Relaxed structures: Ga3Al3N5P

In Ga3Al3N5P, one Ga atom in 9 (site 2 of 3) was replaced by Si, Ge or Cd. All runs used one cell of 36 atoms, in which the atoms and the lattice relaxed.

Si substituting for Ga (site 2 of 3) in Ga3Al3N5P (P3m1), 1 in 9, relaxed in PBE (VASP):
{"group": "P31m", "cell": {"a": 5.646, "c": 16.199}, "sites": [["Al", "1a", 0, 0, 0.6515], ["Al", "2b", "1/3", "2/3", 0.6497], ["Al", "3c", 0, 0.334, 0.8024], ["Al", "3c", 0, 0.3354, 0.4979], ["Ga", "1a", 0, 0, 0.0198], ["Ga", "2b", "1/3", "2/3", 0.0239], ["Ga", "2b", "1/3", "2/3", 0.3429], ["Ga", "3c", 0, 0.328, 0.1823], ["N", "1a", 0, 0, 0.1421], ["N", "1a", 0, 0, 0.457], ["N", "1a", 0, 0, 0.7687], ["N", "2b", "1/3", "2/3", 0.1483], ["N", "2b", "1/3", "2/3", 0.4659], ["N", "2b", "1/3", "2/3", 0.7675], ["N", "3c", 0, 0.3011, 0.3097], ["N", "3c", 0, 0.3304, 0.6152], ["P", "3c", 0, 0.3368, 0.949], ["Si", "1a", 0, 0, 0.3453]]}

Ge substituting for Ga (site 2 of 3) in Ga3Al3N5P (P3m1), 1 in 9, relaxed in PBE (VASP):
{"group": "P31m", "cell": {"a": 5.67, "c": 16.264}, "sites": [["Al", "1a", 0, 0, 0.6522], ["Al", "2b", "1/3", "2/3", 0.6515], ["Al", "3c", 0, 0.3336, 0.8028], ["Al", "3c", 0, 0.3364, 0.5003], ["Ga", "1a", 0, 0, 0.0203], ["Ga", "2b", "1/3", "2/3", 0.0214], ["Ga", "2b", "1/3", "2/3", 0.3438], ["Ga", "3c", 0, 0.3321, 0.1797], ["Ge", "1a", 0, 0, 0.3432], ["N", "1a", 0, 0, 0.1428], ["N", "1a", 0, 0, 0.4637], ["N", "1a", 0, 0, 0.7692], ["N", "2b", "1/3", "2/3", 0.1443], ["N", "2b", "1/3", "2/3", 0.467], ["N", "2b", "1/3", "2/3", 0.7687], ["N", "3c", 0, 0.3243, 0.3063], ["N", "3c", 0, 0.3321, 0.6172], ["P", "3c", 0, 0.3342, 0.9488]]}

Cd substituting for Ga (site 2 of 3) in Ga3Al3N5P (P3m1), 1 in 9, relaxed in PBE (VASP):
{"group": "P31m", "cell": {"a": 5.677, "c": 16.24}, "sites": [["Al", "1a", 0, 0, 0.3567], ["Al", "2b", "1/3", "2/3", 0.3489], ["Al", "3c", 0, 0.6642, 0.4979], ["Al", "3c", 0, 0.6692, 0.2042], ["Cd", "1a", 0, 0, 0.6556], ["Ga", "1a", 0, 0, 0.9736], ["Ga", "2b", "1/3", "2/3", 0.6572], ["Ga", "2b", "1/3", "2/3", 0.979], ["Ga", "3c", 0, 0.6598, 0.8163], ["N", "1a", 0, 0, 0.2342], ["N", "1a", 0, 0, 0.5135], ["N", "1a", 0, 0, 0.8548], ["N", "2b", "1/3", "2/3", 0.2299], ["N", "2b", "1/3", "2/3", 0.5312], ["N", "2b", "1/3", "2/3", 0.8608], ["N", "3c", 0, 0.6299, 0.6988], ["N", "3c", 0, 0.6592, 0.3784], ["P", "3c", 0, 0.6721, 0.0536]]}
